HfZrV2Si4 (Pmm2)

HfZrV2Si4 was built from HfZrTi2Si4 (Pmm2; itself made from TiSi by substitution) by replacing Ti by V.

How was it computed?
We optimised the atoms and lattice with plane-wave r2SCAN in VASP, keeping the symmetry. For comparison we relaxed it with PBEsol (VASP) and the machine-learned potential MACE-MPA-0.

Computing times, on virtual CPUs of a shared server
Method | k-points | One run
r2SCAN (VASP) | 9×5×7 | 4.6 min on 1 CPU
PBEsol (VASP) | 9×5×7 | 2.1 min on 1 CPU
MACE-MPA-0 | n/a | under 1 s on 1 CPU
One run is the wall time to compute the 8-atom cell from scratch, at fixed geometry with those k-points, plus any analysis of its bands, orbitals and charges, which differs between methods.

A machine-learned potential finds that this structure, once disturbed, distorts and gains at least 113 meV per atom. The density of states is a broadened average over interpolated bands, and can be 20% or more from the value at the Fermi level itself.

Where are the atoms?
The crystal is orthorhombic (Pmm2). Its primitive cell in fractional coordinates:
a, b, c = 3.551, 7.317, 4.81 Å; α, β, γ = 90°, 90°, 90°
Si 0 0.7647 0.6263
Si 0 0.2353 0.6263
Si 0.5 0.2668 0.9743
Si 0.5 0.7332 0.9743
V 0 0.5 0.9681
V 0.5 0 0.6351
Zr 0 0 0.1425
Hf 0.5 0.5 0.4591

What does the calculation predict?
Property | Method and value
Formation energy (eV/atom) | r2SCAN gives −0.450, PBEsol gives −0.505, MACE-MPA-0 gives −0.433
Volume per atom (Å³) | r2SCAN gives 15.62, PBEsol gives 15.33, MACE-MPA-0 gives 15.66
Density of states at E_F (states/eV per atom) | r2SCAN gives 0.43, PBEsol gives 0.50

It has no band gap in r2SCAN, and the states at the Fermi level are mainly V d.

What is known of its stability?
At 0 K, MACE-MPA-0 finds it unstable against strain.